Relaxed structures: Sn2Cd2SeTe3

A uniaxial stress strained Sn2Cd2SeTe3 along [001]. Positive strain is tensile. Indices refer to the conventional cell of the ordered crystal (Pmm2). On the tetragonal axes of the simpler crystal in which Cd and Sn aren't told apart, [001] is of the type <100>. The atoms and the rest of the lattice relaxed, so that the only stress is the imposed one.

Sn2Cd2SeTe3 (Pmm2), -2.4% uniaxial strain along [001], relaxed in rev-vdW-DF2 (VASP):
{"group": "Pmm2", "cell": {"a": 4.368, "b": 12.367, "c": 4.235}, "sites": [["Cd", "2h", 0.5, 0.2394, 0.2499], ["Se", "1c", 0.5, 0, 0.2379], ["Sn", "1a", 0, 0, 0.7678], ["Sn", "1b", 0, 0.5, 0.75], ["Te", "1d", 0.5, 0.5, 0.2496], ["Te", "2g", 0, 0.2494, 0.7475]]}

Sn2Cd2SeTe3 (Pmm2), -1.2% uniaxial strain along [001], relaxed in rev-vdW-DF2 (VASP):
{"group": "Pmm2", "cell": {"a": 4.344, "b": 12.354, "c": 4.287}, "sites": [["Cd", "2h", 0.5, 0.2397, 0.25], ["Se", "1c", 0.5, 0, 0.2333], ["Sn", "1a", 0, 0, 0.774], ["Sn", "1b", 0, 0.5, 0.7503], ["Te", "1d", 0.5, 0.5, 0.2495], ["Te", "2g", 0, 0.2494, 0.7465]]}

Sn2Cd2SeTe3 (Pmm2), +1.2% uniaxial strain along [001], relaxed in rev-vdW-DF2 (VASP):
{"group": "Pmm2", "cell": {"a": 4.296, "b": 12.327, "c": 4.391}, "sites": [["Cd", "2h", 0.5, 0.2595, 0.2503], ["Se", "1d", 0.5, 0.5, 0.2273], ["Sn", "1a", 0, 0, 0.7499], ["Sn", "1b", 0, 0.5, 0.785], ["Te", "1c", 0.5, 0, 0.248], ["Te", "2g", 0, 0.2508, 0.7446]]}

Sn2Cd2SeTe3 (Pmm2), +2.4% uniaxial strain along [001], relaxed in rev-vdW-DF2 (VASP):
{"group": "Pmm2", "cell": {"a": 4.274, "b": 12.309, "c": 4.443}, "sites": [["Cd", "2h", 0.5, 0.2591, 0.2507], ["Se", "1d", 0.5, 0.5, 0.2247], ["Sn", "1a", 0, 0, 0.7502], ["Sn", "1b", 0, 0.5, 0.7893], ["Te", "1c", 0.5, 0, 0.2471], ["Te", "2g", 0, 0.2508, 0.7437]]}

Sn2Cd2SeTe3 (Pmm2), +2.4% uniaxial strain along [001], other dimensions held, relaxed in rev-vdW-DF2 (VASP):
{"group": "Pmm2", "cell": {"a": 4.319, "b": 12.34, "c": 4.443}, "sites": [["Cd", "2h", 0.5, 0.2591, 0.2517], ["Se", "1d", 0.5, 0.5, 0.2225], ["Sn", "1a", 0, 0, 0.7505], ["Sn", "1b", 0, 0.5, 0.7913], ["Te", "1c", 0.5, 0, 0.2462], ["Te", "2g", 0, 0.2509, 0.7431]]}
